Relaxed structures from a DFT study of interstitial Cr in BN (P63/mmc)

They can include metastable forms and reference structures, such as a clean host or a free molecule. Learned potentials proposed many of the starting structures, and made any amorphous part.

A periodic cell (B48CrN48, charge +4, net moment 4 μB), relaxed in r2SCAN+rVV10 with forces of up to 0.13 eV/Å left:
97
Lattice="3.7508 -6.4965 6.5286 -7.5016 0 6.5286 -5.001 -8.662 0" pbc="T T T"
Cr -5 -8.664 0.017
N -6.232 -7.955 1.636
N -3.77 -7.955 1.641
B -2.473 -7.206 1.621
N -2.503 -5.78 1.632
B -1.245 -5.059 1.614
N -1.25 -3.61 1.63
B 0 -2.923 1.613
N 0 -1.426 1.634
B -3.743 -5.045 1.707
N -3.751 -3.613 1.702
B -2.506 -2.903 1.706
B -3.704 -9.414 1.833
B -5.001 -7.168 1.837
N -5.002 -5.765 1.78
N -2.512 -1.454 1.782
B -1.295 -0.752 1.835
B -8.738 -7.94 4.842
B -7.501 -5.774 4.848
N 1.237 -5.044 4.78
B -6.244 -3.621 4.846
B -3.759 -12.256 4.863
N -2.502 -11.55 4.931
N -5.004 -11.546 4.88
B -7.5 -10.109 4.906
B -5.003 -10.104 4.906
B -2.501 -10.1 4.938
N -8.755 -9.381 4.906
N -6.253 -9.382 4.879
N -3.752 -9.383 4.902
B -6.251 -7.938 4.89
B -3.751 -7.938 4.916
B -1.257 -7.942 4.934
N -7.499 -7.217 4.851
N -5.001 -7.219 4.881
N -2.502 -7.218 4.914
N 0.001 -7.216 4.922
B -5.001 -5.774 4.892
B -2.505 -5.774 4.906
B -0.018 -5.774 4.857
N -6.251 -5.054 4.861
N -3.752 -5.053 4.905
N -1.254 -5.051 4.885
B -3.748 -3.612 4.912
B -1.254 -3.608 4.89
N -5.004 -2.884 4.912
N -2.503 -2.886 4.909
B -4.975 -1.46 4.927
N -1.251 -9.383 4.954
B -7.496 -7.219 8.137
B -5.001 -7.222 8.148
N -7.502 -5.778 8.12
B -6.253 -5.061 8.132
N -6.251 -3.61 8.145
B -3.778 -13.701 8.15
N -6.25 -12.274 8.159
N -3.749 -12.276 8.161
B -7.499 -11.553 8.178
B -5.005 -11.549 8.157
B -2.509 -11.539 8.229
N -7.498 -10.109 8.185
N -5.001 -10.108 8.16
N -2.502 -10.106 8.209
B -8.735 -9.387 8.218
B -6.248 -9.386 8.16
B -3.752 -9.386 8.173
B -1.252 -9.386 8.225
N -8.754 -7.945 8.155
N -6.251 -7.943 8.152
N -3.752 -7.942 8.181
N -1.254 -7.943 8.219
B -2.502 -7.223 8.175
B -0.015 -7.221 8.233
N -5.001 -5.778 8.162
N -2.5 -5.778 8.185
N 0.003 -5.779 8.168
B -3.75 -5.057 8.159
B -1.253 -5.052 8.162
N -3.749 -3.615 8.188
B -4.994 -2.904 8.211
N -9.989 -10.117 8.3
B -3.751 -7.992 11.248
B -7.457 -14.409 11.252
N -6.241 -13.706 11.298
N -3.751 -9.396 11.299
B -5.048 -5.747 11.254
B -6.248 -12.257 11.374
N -5.002 -11.548 11.376
B -5.01 -10.115 11.373
N -6.25 -9.38 11.449
N -4.982 -7.206 11.447
N -2.52 -7.206 11.448
N -8.753 -13.735 11.453
B -8.753 -12.238 11.469
N -7.504 -11.55 11.451
B -7.508 -10.101 11.465
B -6.28 -7.955 11.461

A periodic cell (B48CrN48, charge +2, net moment 2 μB), relaxed in r2SCAN+rVV10:
97
Lattice="3.7508 -6.4965 6.5286 -7.5016 0 6.5286 -5.001 -8.662 0" pbc="T T T"
Cr -5.003 -8.663 0.017
B -2.474 -7.211 1.629
N -2.501 -5.78 1.621
B -1.245 -5.06 1.614
N -1.25 -3.611 1.623
B 0.001 -2.917 1.614
N 0.003 -1.431 1.634
N -6.243 -7.952 1.671
N -3.759 -7.956 1.653
B -5.004 -7.18 1.743
N -5.001 -5.761 1.701
B -3.747 -5.047 1.665
N -3.751 -3.612 1.669
B -2.507 -2.899 1.678
N -2.515 -1.455 1.739
B -3.708 -9.409 1.809
B -1.291 -0.743 1.785
N 1.236 -5.043 4.787
B -3.761 -12.258 4.866
N -2.502 -11.55 4.922
N -5.004 -11.546 4.885
B -7.497 -10.109 4.913
B -5.003 -10.103 4.909
B -2.502 -10.1 4.926
N -8.752 -9.382 4.908
N -6.251 -9.382 4.895
N -3.751 -9.383 4.897
N -1.252 -9.382 4.937
B -8.739 -7.939 4.864
B -6.249 -7.939 4.899
B -3.751 -7.938 4.909
B -1.258 -7.94 4.919
N -7.499 -7.218 4.872
N -5 -7.219 4.891
N -2.502 -7.217 4.901
N -0.002 -7.215 4.907
B -7.5 -5.775 4.874
B -5.001 -5.775 4.898
B -2.506 -5.774 4.901
B -0.017 -5.772 4.856
N -6.251 -5.055 4.883
N -3.753 -5.052 4.905
N -1.255 -5.052 4.884
B -6.248 -3.62 4.882
B -3.748 -3.612 4.915
B -1.254 -3.608 4.894
N -5.003 -2.885 4.917
N -2.502 -2.887 4.913
B -4.977 -1.457 4.914
N -7.501 -5.778 8.135
B -6.25 -5.061 8.145
B -3.775 -13.704 8.165
N -6.251 -12.275 8.155
N -3.75 -12.275 8.157
B -7.498 -11.553 8.176
B -5.005 -11.548 8.155
B -2.505 -11.54 8.193
N -7.497 -10.109 8.186
N -4.999 -10.108 8.16
N -2.502 -10.105 8.186
B -8.735 -9.389 8.219
B -6.247 -9.387 8.165
B -3.752 -9.384 8.167
B -1.253 -9.385 8.197
N -8.751 -7.946 8.168
N -6.252 -7.943 8.164
N -3.753 -7.941 8.17
N -1.255 -7.943 8.197
B -7.495 -7.221 8.152
B -5.002 -7.222 8.154
B -2.504 -7.221 8.166
B -0.015 -7.222 8.211
N -5.001 -5.778 8.168
N -2.502 -5.778 8.17
N 0 -5.779 8.167
B -3.75 -5.057 8.158
B -1.255 -5.052 8.157
N -6.251 -3.61 8.155
N -3.749 -3.615 8.185
B -4.992 -2.902 8.21
N -9.988 -10.118 8.292
B -7.461 -14.418 11.302
N -6.238 -13.706 11.343
B -3.749 -7.98 11.342
B -5.044 -5.752 11.277
B -6.246 -12.261 11.402
N -5.002 -11.549 11.407
B -5.006 -10.113 11.414
N -3.752 -9.399 11.38
N -4.994 -7.205 11.434
N -2.51 -7.208 11.415
N -8.755 -13.73 11.453
B -8.754 -12.244 11.468
N -7.503 -11.55 11.458
B -7.508 -10.101 11.463
N -6.251 -9.38 11.458
B -6.278 -7.949 11.452

A periodic cell (B48CrN48), relaxed in r2SCAN+rVV10:
97
Lattice="3.7508 -6.4965 6.5286 -7.5016 0 6.5286 -5.001 -8.662 0" pbc="T T T"
B -3.728 -9.395 1.65
B -5.001 -7.193 1.649
B -2.492 -7.213 1.619
N -2.502 -5.773 1.613
B -1.249 -5.053 1.609
B -3.755 -5.045 1.637
N -3.754 -3.606 1.645
N -1.251 -3.608 1.615
B -2.507 -2.886 1.64
B 0.001 -2.895 1.62
N -6.248 -7.94 1.672
N -3.753 -7.941 1.672
N -5.003 -5.751 1.657
N -2.52 -1.453 1.662
N 0.001 -1.44 1.675
B -1.271 -0.733 1.653
B -3.761 -12.266 4.888
N -5.008 -11.542 4.892
N -2.503 -11.548 4.912
B -7.502 -10.104 4.909
B -5.005 -10.102 4.906
B -2.502 -10.103 4.916
N -8.754 -9.382 4.911
N -6.253 -9.38 4.911
N -3.752 -9.384 4.914
N -1.251 -9.382 4.92
B -8.746 -7.936 4.887
B -6.249 -7.938 4.9
B -3.748 -7.941 4.905
B -1.252 -7.939 4.91
N -7.496 -7.217 4.883
N -4.997 -7.222 4.903
N -2.499 -7.215 4.898
N -0.001 -7.215 4.908
B -7.499 -5.775 4.881
B -5.001 -5.78 4.895
B -2.506 -5.771 4.894
B -0.009 -5.767 4.885
N -6.248 -5.058 4.887
N -3.755 -5.051 4.896
N -1.259 -5.049 4.887
N 1.228 -5.038 4.862
B -6.254 -3.618 4.887
B -3.753 -3.608 4.903
B -1.256 -3.606 4.893
N -5.004 -2.887 4.906
N -2.505 -2.884 4.905
B -4.996 -1.447 4.904
Cr 3.748 -6.496 6.526
B -3.758 -13.709 8.149
N -6.249 -12.272 8.15
N -3.749 -12.27 8.148
N -8.752 -7.942 8.144
B -7.501 -7.218 8.144
B -5.001 -7.217 8.149
N -7.501 -5.774 8.135
N -5.002 -5.774 8.141
N -2.5 -5.774 8.144
N 0.001 -5.776 8.145
B -6.25 -5.052 8.139
B -3.749 -5.055 8.148
B -1.25 -5.053 8.146
N -6.25 -3.607 8.141
B -7.498 -11.551 8.161
B -5 -11.549 8.152
B -2.5 -11.539 8.167
N -9.981 -10.117 8.186
N -7.493 -10.107 8.166
N -5 -10.106 8.159
N -2.505 -10.098 8.167
B -8.743 -9.39 8.166
B -6.247 -9.383 8.16
B -3.753 -9.379 8.16
B -1.253 -9.381 8.173
N -6.252 -7.938 8.156
N -3.753 -7.937 8.152
N -1.257 -7.939 8.172
B -2.503 -7.216 8.155
B -0.007 -7.222 8.169
N -3.745 -3.614 8.162
B -4.991 -2.89 8.163
B -7.482 -14.423 11.402
N -8.754 -13.717 11.377
N -6.232 -13.704 11.393
B -8.753 -12.261 11.434
B -6.246 -12.27 11.415
N -4.999 -11.551 11.409
N -7.502 -11.548 11.44
B -7.503 -10.104 11.446
B -4.999 -10.112 11.416
N -6.251 -9.382 11.441
N -3.751 -9.406 11.396
B -3.751 -7.964 11.402
B -6.26 -7.943 11.433
N -4.999 -7.215 11.378
N -2.505 -7.215 11.381
B -5.024 -5.761 11.4

A periodic cell (B48CrN48, net moment 2 μB), relaxed in r2SCAN+rVV10 with forces of up to 0.13 eV/Å left:
97
Lattice="3.7508 -6.4965 6.5286 -7.5016 0 6.5286 -5.001 -8.662 0" pbc="T T T"
B -2.49 -7.212 1.61
N -2.501 -5.774 1.607
B -1.249 -5.052 1.616
B -3.754 -5.046 1.635
N -3.753 -3.607 1.64
N -1.252 -3.609 1.644
B -3.732 -9.402 1.684
N -3.754 -7.941 1.666
B -5.013 -7.194 1.693
N -5.003 -5.753 1.67
B -2.506 -2.887 1.658
B 0.002 -2.899 1.675
N -2.517 -1.452 1.695
B -1.27 -0.727 1.729
N -6.263 -7.933 1.81
N -0.001 -1.45 1.759
B -4.991 -1.449 4.813
B -3.762 -12.265 4.883
N -5.008 -11.544 4.902
N -2.505 -11.546 4.884
B -7.502 -10.104 4.896
B -5.007 -10.102 4.914
B -2.504 -10.103 4.908
N -8.75 -9.382 4.866
N -6.254 -9.381 4.916
N -3.754 -9.383 4.919
N -1.252 -9.381 4.916
B -8.747 -7.936 4.863
B -6.251 -7.939 4.906
B -3.753 -7.941 4.915
B -1.254 -7.939 4.917
N -7.498 -7.217 4.893
N -5 -7.219 4.913
N -2.503 -7.217 4.907
N -0.002 -7.216 4.919
B -7.502 -5.776 4.889
B -5.003 -5.777 4.899
B -2.505 -5.773 4.902
B -0.009 -5.768 4.896
N -6.251 -5.058 4.889
N -3.754 -5.054 4.896
N -1.258 -5.049 4.899
N 1.229 -5.04 4.862
B -6.251 -3.618 4.865
B -3.753 -3.611 4.886
B -1.257 -3.605 4.901
N -5.002 -2.89 4.857
N -2.505 -2.886 4.898
Cr 3.749 -6.494 6.527
N -8.75 -7.94 8.134
N -6.25 -7.94 8.147
N -3.753 -7.937 8.142
B -7.498 -7.217 8.137
B -5.001 -7.215 8.139
B -2.501 -7.218 8.148
N -7.501 -5.775 8.137
N -4.998 -5.773 8.136
N -2.499 -5.776 8.138
B -6.248 -5.054 8.146
B -3.746 -5.053 8.14
B -3.762 -13.708 8.241
N -6.247 -12.271 8.156
N -3.752 -12.266 8.197
B -7.496 -11.551 8.152
B -5 -11.545 8.168
B -2.502 -11.539 8.189
N -9.982 -10.117 8.191
N -7.496 -10.107 8.154
N -4.998 -10.102 8.158
N -2.502 -10.099 8.165
B -8.744 -9.388 8.157
B -6.248 -9.384 8.151
B -3.75 -9.379 8.155
B -1.252 -9.38 8.165
N -1.254 -7.939 8.162
B -0.005 -7.22 8.191
N -0.003 -5.774 8.189
B -1.251 -5.053 8.158
N -6.248 -3.611 8.169
N -3.745 -3.612 8.15
B -4.992 -2.892 8.17
N -2.49 -7.224 11.243
B -7.483 -14.43 11.324
N -8.752 -13.706 11.294
N -6.236 -13.705 11.36
B -8.754 -12.257 11.379
B -6.246 -12.27 11.396
N -7.501 -11.547 11.41
N -5 -11.549 11.414
B -7.505 -10.104 11.438
B -4.998 -10.11 11.419
N -6.252 -9.383 11.446
N -3.749 -9.403 11.384
B -3.74 -7.962 11.36
B -6.263 -7.945 11.444
N -4.999 -7.216 11.387
B -5.02 -5.755 11.369

A periodic cell (B48CrN48, charge -2, net moment 2 μB), relaxed in r2SCAN+rVV10 with forces of up to 0.19 eV/Å left:
97
Lattice="3.7508 -6.4965 6.5286 -7.5016 0 6.5286 -5.001 -8.662 0" pbc="T T T"
B -3.767 -9.252 1.706
B -4.903 -7.301 1.718
N -4.981 -5.799 1.659
B -3.761 -5.066 1.7
B -1.252 -5.051 1.681
N -3.759 -3.62 1.652
N -1.253 -3.605 1.666
B -2.516 -2.896 1.692
B 0.001 -2.866 1.688
N -2.539 -1.466 1.749
N -6.248 -7.952 1.844
N -2.497 -5.78 1.778
N -0.006 -1.43 1.826
B -1.285 -0.741 1.792
B -2.493 -7.213 1.994
N -3.712 -7.918 2.53
B -3.747 -7.939 4.239
N -3.753 -9.396 4.674
N -5.009 -7.212 4.672
N -2.485 -7.206 4.695
B -4.989 -10.095 4.797
B -2.519 -10.1 4.791
N -6.25 -9.378 4.828
N -1.253 -9.381 4.819
B -6.236 -7.927 4.799
B -1.262 -7.929 4.818
B -5.005 -5.794 4.782
B -2.501 -5.784 4.813
N -3.753 -5.054 4.802
B -3.76 -12.265 4.884
N -5.007 -11.543 4.901
N -2.505 -11.547 4.88
B -7.496 -10.098 4.891
N -8.747 -9.38 4.933
N -7.494 -7.215 4.914
N -0.001 -7.213 4.906
B -7.498 -5.776 4.902
B -0.006 -5.765 4.897
N -6.25 -5.057 4.878
N -1.257 -5.047 4.912
N 1.227 -5.038 4.869
B -6.252 -3.617 4.862
B -3.752 -3.615 4.86
B -1.253 -3.604 4.909
N -5 -2.891 4.858
N -2.504 -2.884 4.897
B -4.999 -1.441 4.876
B -8.746 -7.93 4.954
Cr 3.624 -6.565 6.573
N -6.247 -12.271 8.131
B -4.99 -11.556 8.127
B -2.473 -11.578 8.142
B -7.499 -11.544 8.132
N -4.998 -10.108 8.106
N -2.498 -10.121 8.107
B -6.248 -9.382 8.124
B -3.744 -9.391 8.091
B -1.255 -9.393 8.135
N -6.253 -7.935 8.114
N -3.754 -7.943 8.087
N -1.264 -7.946 8.134
B -5 -7.214 8.089
B -2.508 -7.218 8.108
N -5 -5.767 8.092
N -2.502 -5.771 8.109
B -1.246 -5.055 8.141
B -6.248 -5.037 8.128
B -3.75 -5.04 8.109
N -6.251 -3.593 8.141
N -3.753 -3.594 8.119
B -5.005 -2.845 8.145
B -3.736 -13.726 8.228
N -3.744 -12.282 8.152
N -10.003 -10.073 8.189
N -7.497 -10.1 8.155
B -8.757 -9.381 8.222
B -7.506 -7.212 8.182
B -0.014 -7.23 8.201
N -7.498 -5.767 8.17
N 0.001 -5.782 8.183
N -8.754 -7.93 8.302
N -5.007 -7.221 11.302
N -2.489 -7.221 11.328
N -8.751 -13.707 11.362
B -8.755 -12.271 11.429
N -4.998 -11.548 11.442
B -7.509 -10.104 11.419
B -4.997 -10.111 11.41
N -6.253 -9.383 11.42
N -3.751 -9.407 11.368
B -3.74 -7.954 11.38
B -6.258 -7.939 11.397
B -5.013 -5.758 11.397
N -6.226 -13.699 11.527
B -6.246 -12.274 11.483
N -7.501 -11.546 11.465
B -7.487 -14.433 11.621

A periodic cell (B48CrN48, charge -1, net moment 1 μB), relaxed in r2SCAN+rVV10 with forces of up to 0.20 eV/Å left:
97
Lattice="3.7508 -6.4965 6.5286 -7.5016 0 6.5286 -5.001 -8.662 0" pbc="T T T"
B -5.001 -7.194 1.63
B -2.505 -7.22 1.614
N -2.506 -5.776 1.61
B -1.255 -5.052 1.628
B -3.757 -5.044 1.636
N -3.756 -3.603 1.649
B -3.752 -9.406 1.674
N -6.245 -7.945 1.705
N -3.757 -7.946 1.699
N -5.003 -5.746 1.657
N -1.256 -3.614 1.681
B -2.505 -2.886 1.674
N -2.517 -1.452 1.692
B -1.247 -0.742 1.685
B -0.001 -2.89 1.753
N 0.001 -1.462 1.883
N 1.227 -5.036 4.839
B -3.76 -12.265 4.87
N -5.01 -11.545 4.916
N -2.504 -11.546 4.863
B -7.507 -10.105 4.919
B -5.005 -10.105 4.915
B -2.503 -10.108 4.903
N -8.758 -9.384 4.912
N -6.256 -9.386 4.931
N -3.752 -9.384 4.931
N -1.249 -9.384 4.916
B -8.751 -7.936 4.875
B -6.251 -7.944 4.907
B -3.751 -7.944 4.914
B -1.249 -7.942 4.917
N -7.496 -7.221 4.888
N -5 -7.223 4.918
N -2.5 -7.22 4.909
N 0.001 -7.216 4.918
B -7.499 -5.779 4.888
B -5.001 -5.782 4.904
B -2.505 -5.776 4.902
B -0.003 -5.767 4.887
N -6.247 -5.062 4.899
N -3.754 -5.054 4.902
N -1.259 -5.052 4.898
B -6.255 -3.619 4.895
B -3.756 -3.609 4.909
B -1.256 -3.608 4.909
N -5.005 -2.887 4.909
N -2.506 -2.887 4.919
B -5.008 -1.442 4.901
Cr -1.251 -15.117 6.509
N -6.247 -12.27 8.134
N -3.747 -12.269 8.148
B -7.498 -11.55 8.145
B -4.996 -11.548 8.145
N -8.755 -7.942 8.133
N -6.252 -7.937 8.144
N -3.751 -7.935 8.135
B -7.505 -7.217 8.137
B -5 -7.214 8.138
B -2.501 -7.212 8.145
N -7.504 -5.775 8.141
N -5.001 -5.774 8.121
N -2.497 -5.77 8.119
N 0.006 -5.773 8.137
B -3.749 -5.053 8.135
B -1.245 -5.052 8.131
N -3.743 -3.613 8.14
B -3.745 -13.715 8.151
B -2.498 -11.537 8.164
N -9.984 -10.119 8.204
N -7.495 -10.106 8.155
N -5 -10.103 8.152
N -2.505 -10.093 8.158
B -8.752 -9.392 8.162
B -6.249 -9.381 8.152
B -3.752 -9.376 8.15
B -1.252 -9.377 8.168
N -1.255 -7.935 8.165
B 0.001 -7.222 8.173
B -6.251 -5.05 8.153
N -6.248 -3.613 8.199
B -4.995 -2.891 8.183
N -8.753 -13.702 11.183
N -6.231 -13.702 11.35
B -8.753 -12.27 11.322
N -2.508 -7.211 11.348
B -7.497 -14.414 11.351
B -6.246 -12.27 11.38
N -4.996 -11.553 11.408
N -7.499 -11.546 11.382
B -7.497 -10.107 11.431
B -4.997 -10.113 11.424
N -6.247 -9.38 11.449
N -3.75 -9.41 11.407
B -3.751 -7.962 11.435
B -6.249 -7.936 11.44
N -4.995 -7.211 11.353
B -5.009 -5.751 11.362

A periodic cell (B48CrN48, charge -1, net moment 3 μB), relaxed in r2SCAN+rVV10 with forces of up to 0.12 eV/Å left:
97
Lattice="3.7508 -6.4965 6.5286 -7.5016 0 6.5286 -5.001 -8.662 0" pbc="T T T"
B -1.255 -5.057 1.645
B -3.744 -9.394 1.714
B -5.002 -7.194 1.733
B -2.499 -7.222 1.699
N -2.505 -5.777 1.671
B -3.758 -5.044 1.694
N -3.754 -3.604 1.655
N -1.255 -3.616 1.668
B -2.505 -2.886 1.66
B -0.002 -2.894 1.718
N -2.513 -1.451 1.669
B -1.258 -0.729 1.732
N -6.261 -7.941 1.831
N -3.743 -7.942 1.83
N -5.003 -5.741 1.755
N -0.002 -1.466 1.83
N 1.222 -5.041 4.837
B -5.004 -1.447 4.802
B -3.762 -12.273 4.877
N -5.01 -11.546 4.91
N -2.506 -11.549 4.88
B -7.507 -10.104 4.893
B -5.007 -10.106 4.918
B -2.503 -10.108 4.909
N -8.752 -9.382 4.852
N -6.255 -9.383 4.923
N -3.754 -9.387 4.934
N -1.252 -9.386 4.904
B -8.746 -7.933 4.852
B -6.249 -7.941 4.917
B -3.75 -7.944 4.931
B -1.25 -7.941 4.904
N -7.493 -7.218 4.9
N -4.998 -7.222 4.938
N -2.502 -7.219 4.927
N -0.004 -7.219 4.869
B -7.499 -5.776 4.901
B -5.002 -5.779 4.922
B -2.506 -5.775 4.917
B -0.009 -5.77 4.871
N -6.249 -5.058 4.914
N -3.754 -5.054 4.92
N -1.261 -5.051 4.902
B -6.253 -3.615 4.876
B -3.756 -3.61 4.897
B -1.257 -3.607 4.906
N -5.002 -2.891 4.864
N -2.506 -2.886 4.903
Cr -1.208 -14.946 6.534
N -6.248 -12.272 8.139
B -7.498 -11.554 8.139
N -7.496 -10.111 8.141
N -4.998 -10.107 8.143
B -6.248 -9.388 8.133
B -3.75 -9.379 8.144
N -6.253 -7.945 8.121
N -3.756 -7.938 8.122
N -1.255 -7.938 8.14
B -7.503 -7.221 8.139
B -5.004 -7.217 8.125
B -2.503 -7.219 8.133
N -7.503 -5.779 8.148
N -5 -5.776 8.121
N -2.499 -5.777 8.12
B -3.748 -5.057 8.133
B -1.249 -5.055 8.143
N -3.746 -3.616 8.139
B -3.753 -13.717 8.235
N -3.748 -12.27 8.203
B -4.996 -11.552 8.159
B -2.496 -11.537 8.22
N -9.987 -10.12 8.195
N -2.503 -10.095 8.169
B -8.75 -9.394 8.163
B -1.251 -9.379 8.163
N -8.75 -7.947 8.162
B -0.002 -7.223 8.164
N -0.002 -5.777 8.165
B -6.251 -5.055 8.151
N -6.249 -3.616 8.185
B -4.996 -2.893 8.172
N -8.756 -13.707 11.216
N -5.011 -7.232 11.235
N -2.495 -7.231 11.218
N -6.225 -13.702 11.335
B -3.752 -7.953 11.296
B -6.253 -7.945 11.344
B -7.487 -14.427 11.351
B -8.755 -12.27 11.351
B -6.243 -12.274 11.381
N -7.5 -11.551 11.393
N -4.995 -11.549 11.411
B -7.501 -10.11 11.414
B -4.998 -10.11 11.398
N -6.253 -9.39 11.393
N -3.75 -9.399 11.373
B -5.016 -5.767 11.362

A periodic cell (B48CrN48, charge +1, net moment 1 μB), relaxed in r2SCAN+rVV10:
97
Lattice="3.7508 -6.4965 6.5286 -7.5016 0 6.5286 -5.001 -8.662 0" pbc="T T T"
Cr -5.003 -8.664 0.012
B -2.481 -7.213 1.626
N -2.5 -5.778 1.624
B -1.246 -5.059 1.62
N -1.25 -3.613 1.625
B 0.002 -2.912 1.625
B -3.721 -9.404 1.7
N -6.249 -7.944 1.657
N -3.754 -7.945 1.66
B -5.001 -7.187 1.697
N -5.001 -5.758 1.677
B -3.75 -5.048 1.654
N -3.752 -3.611 1.66
B -2.506 -2.895 1.656
N -2.518 -1.456 1.682
N 0 -1.444 1.66
B -1.28 -0.741 1.698
B -3.759 -12.263 4.893
N -5.004 -11.545 4.893
N -2.502 -11.546 4.92
B -7.498 -10.107 4.911
B -5.003 -10.103 4.907
B -2.504 -10.099 4.921
N -8.751 -9.383 4.917
N -6.251 -9.382 4.901
N -3.753 -9.381 4.907
N -1.252 -9.381 4.928
B -8.743 -7.938 4.889
B -6.251 -7.94 4.9
B -3.754 -7.938 4.908
B -1.258 -7.938 4.918
N -7.499 -7.217 4.882
N -5.002 -7.217 4.896
N -2.504 -7.216 4.903
N -0.003 -7.217 4.918
B -7.5 -5.775 4.883
B -5.001 -5.775 4.898
B -2.504 -5.772 4.902
B -0.011 -5.77 4.891
N -6.251 -5.056 4.889
N -3.752 -5.052 4.903
N -1.255 -5.05 4.894
N 1.232 -5.041 4.864
B -6.249 -3.619 4.893
B -3.748 -3.611 4.911
B -1.253 -3.607 4.899
N -5.001 -2.887 4.918
N -2.502 -2.886 4.91
B -4.983 -1.454 4.921
N -7.501 -5.779 8.145
B -3.77 -13.706 8.155
N -6.251 -12.274 8.162
N -3.751 -12.273 8.156
B -7.5 -11.553 8.174
B -5.004 -11.549 8.161
B -2.503 -11.542 8.182
N -9.984 -10.119 8.212
N -7.497 -10.11 8.178
N -5.001 -10.108 8.168
N -2.502 -10.104 8.183
B -8.741 -9.391 8.183
B -6.249 -9.388 8.169
B -3.752 -9.385 8.172
B -1.253 -9.386 8.19
N -8.75 -7.944 8.156
N -6.249 -7.944 8.168
N -3.751 -7.943 8.173
N -1.254 -7.943 8.189
B -7.495 -7.222 8.155
B -4.999 -7.223 8.162
B -2.502 -7.221 8.171
B -0.01 -7.223 8.186
N -5 -5.78 8.164
N -2.501 -5.778 8.169
N -0.002 -5.777 8.158
B -6.249 -5.062 8.152
B -3.749 -5.057 8.164
B -1.254 -5.053 8.161
N -6.251 -3.615 8.155
N -3.749 -3.616 8.179
B -4.994 -2.898 8.182
B -7.472 -14.42 11.382
N -8.752 -13.717 11.421
N -6.235 -13.704 11.395
B -6.247 -12.265 11.421
N -5.001 -11.549 11.415
B -5.003 -10.113 11.422
N -3.752 -9.403 11.4
B -3.751 -7.974 11.382
N -4.999 -7.216 11.419
N -2.504 -7.217 11.422
B -5.032 -5.756 11.379
B -8.754 -12.249 11.453
N -7.503 -11.547 11.452
B -7.507 -10.102 11.455
N -6.253 -9.382 11.452
B -6.272 -7.948 11.45

A periodic cell (B48CrN48, charge +1, net moment 3 μB), relaxed in r2SCAN+rVV10:
97
Lattice="3.7508 -6.4965 6.5286 -7.5016 0 6.5286 -5.001 -8.662 0" pbc="T T T"
Cr -5.003 -8.664 0.011
N -2.505 -5.783 1.633
N -6.248 -7.961 1.716
N -3.755 -7.962 1.708
B -5.003 -7.194 1.699
B -2.486 -7.218 1.65
N -5.002 -5.761 1.67
B -1.251 -5.059 1.653
B -3.752 -5.048 1.657
N -3.753 -3.61 1.672
N -1.253 -3.616 1.719
B -2.506 -2.898 1.729
B 0 -2.91 1.782
N -2.513 -1.455 1.782
B -3.725 -9.413 1.871
N 0.001 -1.461 1.909
B -1.274 -0.749 1.87
B -3.757 -12.261 4.84
N -2.502 -11.546 4.842
N 1.237 -5.043 4.772
N -5.005 -11.55 4.914
B -7.502 -10.111 4.937
B -5.004 -10.108 4.939
B -2.501 -10.103 4.907
N -8.754 -9.384 4.91
N -6.253 -9.387 4.941
N -3.752 -9.386 4.933
N -1.249 -9.383 4.917
B -8.746 -7.94 4.861
B -6.252 -7.944 4.932
B -3.753 -7.943 4.938
B -1.255 -7.941 4.92
N -7.501 -7.222 4.895
N -5.002 -7.223 4.93
N -2.503 -7.221 4.922
N -0.001 -7.217 4.899
B -7.5 -5.778 4.892
B -5.002 -5.78 4.924
B -2.504 -5.777 4.921
B -0.01 -5.772 4.861
N -6.25 -5.059 4.91
N -3.753 -5.056 4.925
N -1.254 -5.054 4.905
B -6.252 -3.62 4.903
B -3.753 -3.614 4.931
B -1.255 -3.611 4.921
N -5.005 -2.885 4.924
N -2.505 -2.89 4.938
B -4.989 -1.449 4.9
N -6.248 -12.271 8.135
B -5 -11.547 8.142
N -4.999 -10.105 8.148
B -3.751 -9.38 8.149
N -3.75 -7.937 8.142
B -5 -7.218 8.134
B -2.501 -7.216 8.141
N -5.001 -5.775 8.14
N -2.5 -5.773 8.132
B -3.749 -5.052 8.135
B -1.251 -5.05 8.136
B -3.764 -13.711 8.176
N -3.748 -12.276 8.151
B -7.497 -11.549 8.153
B -2.501 -11.541 8.171
N -7.499 -10.106 8.168
N -2.502 -10.102 8.163
B -8.743 -9.388 8.213
B -6.248 -9.384 8.152
B -1.253 -9.383 8.181
N -8.752 -7.944 8.175
N -6.25 -7.94 8.151
N -1.252 -7.939 8.178
B -7.498 -7.219 8.153
B -0.007 -7.221 8.214
N -7.503 -5.777 8.156
N 0.002 -5.777 8.165
B -6.251 -5.057 8.166
N -6.251 -3.615 8.232
N -3.747 -3.61 8.16
B -4.995 -2.9 8.234
N -9.989 -10.118 8.304
B -7.479 -14.412 11.208
N -8.753 -13.7 11.168
B -5.027 -5.747 11.206
N -6.24 -13.706 11.294
B -8.753 -12.25 11.293
B -6.247 -12.262 11.346
N -4.999 -11.551 11.402
N -7.5 -11.544 11.355
B -7.502 -10.102 11.421
B -5 -10.112 11.417
N -6.248 -9.378 11.441
N -3.751 -9.4 11.404
B -3.75 -7.967 11.378
B -6.267 -7.942 11.425
N -4.998 -7.199 11.369
N -2.505 -7.2 11.363
